Relaxed structures: In5P3As2

In In5P3As2, every In atom was replaced by Al or Ga. Each began in the structure of In5P3As2, and the atoms and the lattice relaxed within its symmetry.

In5P3As2 (I-4m2), relaxed in r2SCAN (our DFT code):
{"group": "I-4m2", "cell": {"a": 4.236, "c": 29.9}, "sites": [["As", "4f", 0, 0.5, 0.1493], ["In", "2a", 0, 0, 0], ["In", "4e", 0, 0, 0.2012], ["In", "4e", 0, 0, 0.4026], ["P", "2d", 0, 0.5, 0.75], ["P", "4f", 0, 0.5, 0.5487]]}

In5P3As2 (I-4m2), relaxed in LDA (VASP):
{"group": "I-4m2", "cell": {"a": 4.185, "c": 29.511}, "sites": [["As", "4f", 0, 0.5, 0.1493], ["In", "2a", 0, 0, 0], ["In", "4e", 0, 0, 0.2013], ["In", "4e", 0, 0, 0.4027], ["P", "2d", 0, 0.5, 0.75], ["P", "4f", 0, 0.5, 0.5486]]}

In5P3As2 (I-4m2), relaxed in SOGGA (VASP):
{"group": "I-4m2", "cell": {"a": 4.205, "c": 29.649}, "sites": [["As", "4f", 0, 0.5, 0.1493], ["In", "2a", 0, 0, 0], ["In", "4e", 0, 0, 0.2013], ["In", "4e", 0, 0, 0.4028], ["P", "2d", 0, 0.5, 0.75], ["P", "4f", 0, 0.5, 0.5486]]}

Al5P3As2 (I-4m2), relaxed in r2SCAN (our DFT code):
{"group": "I-4m2", "cell": {"a": 3.931, "c": 27.762}, "sites": [["Al", "2b", 0, 0, 0.5], ["Al", "4e", 0, 0, 0.0973], ["Al", "4e", 0, 0, 0.2987], ["As", "4f", 0, 0.5, 0.6493], ["P", "2c", 0, 0.5, 0.25], ["P", "4f", 0, 0.5, 0.0486]]}

Al5P3As2 (I-4m2), relaxed in LDA (VASP):
{"group": "I-4m2", "cell": {"a": 3.908, "c": 27.575}, "sites": [["Al", "2b", 0, 0, 0.5], ["Al", "4e", 0, 0, 0.0972], ["Al", "4e", 0, 0, 0.2987], ["As", "4f", 0, 0.5, 0.6493], ["P", "2c", 0, 0.5, 0.25], ["P", "4f", 0, 0.5, 0.0486]]}

Al5P3As2 (I-4m2), relaxed in SOGGA (VASP):
{"group": "I-4m2", "cell": {"a": 3.921, "c": 27.661}, "sites": [["Al", "2a", 0, 0, 0], ["Al", "4e", 0, 0, 0.2014], ["Al", "4e", 0, 0, 0.403], ["As", "4f", 0, 0.5, 0.1492], ["P", "2d", 0, 0.5, 0.75], ["P", "4f", 0, 0.5, 0.5485]]}

Ga5P3As2 (I-4m2), relaxed in r2SCAN (our DFT code):
{"group": "I-4m2", "cell": {"a": 3.917, "c": 27.657}, "sites": [["As", "4f", 0, 0.5, 0.1493], ["Ga", "2a", 0, 0, 0], ["Ga", "4e", 0, 0, 0.2014], ["Ga", "4e", 0, 0, 0.4028], ["P", "2d", 0, 0.5, 0.75], ["P", "4f", 0, 0.5, 0.5486]]}

Ga5P3As2 (I-4m2), relaxed in SOGGA (VASP):
{"group": "I-4m2", "cell": {"a": 3.896, "c": 27.479}, "sites": [["As", "4f", 0, 0.5, 0.6492], ["Ga", "2b", 0, 0, 0.5], ["Ga", "4e", 0, 0, 0.097], ["Ga", "4e", 0, 0, 0.2985], ["P", "2c", 0, 0.5, 0.25], ["P", "4f", 0, 0.5, 0.0485]]}

Ga5P3As2 (I-4m2), relaxed in LDA (CP2K):
{"group": "I-4m2", "cell": {"a": 3.884, "c": 27.412}, "sites": [["As", "4f", 0, 0.5, 0.1493], ["Ga", "2a", 0, 0, 0], ["Ga", "4e", 0, 0, 0.2014], ["Ga", "4e", 0, 0, 0.4029], ["P", "2d", 0, 0.5, 0.75], ["P", "4f", 0, 0.5, 0.5486]]}

Ga5P3As2 (I-4m2), held on the lattice of In5P3As2, relaxed in r2SCAN (our DFT code):
{"group": "I-4m2", "cell": {"a": 4.236, "c": 29.9}, "sites": [["As", "4f", 0, 0.5, 0.6493], ["Ga", "2b", 0, 0, 0.5], ["Ga", "4e", 0, 0, 0.0974], ["Ga", "4e", 0, 0, 0.2988], ["P", "2c", 0, 0.5, 0.25], ["P", "4f", 0, 0.5, 0.0486]]}

Ga5P3As2 (I-4m2), held on the lattice of In5P3As2, relaxed in SOGGA (VASP):
{"group": "I-4m2", "cell": {"a": 4.205, "c": 29.649}, "sites": [["As", "4f", 0, 0.5, 0.1492], ["Ga", "2a", 0, 0, 0], ["Ga", "4e", 0, 0, 0.2013], ["Ga", "4e", 0, 0, 0.4028], ["P", "2d", 0, 0.5, 0.75], ["P", "4f", 0, 0.5, 0.5485]]}

Ga5P3As2 (I-4m2), held on the lattice of In5P3As2, relaxed in LDA (CP2K):
{"group": "I-4m2", "cell": {"a": 4.191, "c": 29.562}, "sites": [["As", "4f", 0, 0.5, 0.6492], ["Ga", "2b", 0, 0, 0.5], ["Ga", "4e", 0, 0, 0.0972], ["Ga", "4e", 0, 0, 0.2988], ["P", "2c", 0, 0.5, 0.25], ["P", "4f", 0, 0.5, 0.0485]]}
